Crystal record: Sr2Mg3Bi2O2 (I4/mmm)

Sr2Mg3Bi2O2 was derived from Sr2Mn3Bi2O2 (I4/mmm) by replacing Mn by Mg.

We optimised the atoms and lattice with plane-wave PBEsol in VASP, keeping the symmetry. We then ran the hybrid HSE06 (VASP) and r2SCAN (VASP) on the result. For comparison we relaxed it with the machine-learned potential MACE-MPA-0.

Computing times, on virtual CPUs of a shared Intel Xeon server
Method | k-points | One run
PBEsol (VASP) | 8×8×8 | 2.1 min on 2 CPUs
r2SCAN (VASP) | 8×8×8 | 9.2 min on 2 CPUs
HSE06 (VASP) | 4×4×4 | 8 min on 16 CPUs
MACE-MPA-0 | n/a | under 1 s on 1 CPU
One run is the wall time to compute the 9-atom cell from scratch, at fixed geometry with those k-points, plus any analysis of its bands, orbitals and charges, which differs between methods.

Spin-orbit coupling is left out of the properties listed below, though the crystal holds Bi.

Property | Method and value
Band gap (eV) | PBEsol gives 0.63, HSE06 gives 1.18, r2SCAN gives 1.03
Formation energy (eV/atom) | PBEsol gives −1.491
Volume per atom (Å³) | PBEsol gives 21.37, MACE-MPA-0 gives 22.20
Bulk modulus (GPa) | MACE-MPA-0 gives 50
Harmonic-mean electron mass (m_e) | PBEsol gives 0.730
Harmonic-mean hole mass (m_e) | PBEsol gives 0.35

In PBEsol the gap is indirect; the valence edge is mainly Bi p.

At 0 K, MACE-MPA-0 finds a vibration that is very soft or unstable.

data_Sr2Mg3Bi2O2
_symmetry_space_group_name_H-M 'I4/mmm'
_symmetry_Int_Tables_number 139
_cell_length_a 4.305
_cell_length_b 4.305
_cell_length_c 20.751
_cell_angle_alpha 90
_cell_angle_beta 90
_cell_angle_gamma 90
loop_
_atom_site_label
_atom_site_fract_x
_atom_site_fract_y
_atom_site_fract_z
O1 0 0.5 0
Mg1 0 0 0
Mg2 0 0.5 0.25
Sr1 0 0 0.4248
Bi1 0 0 0.1581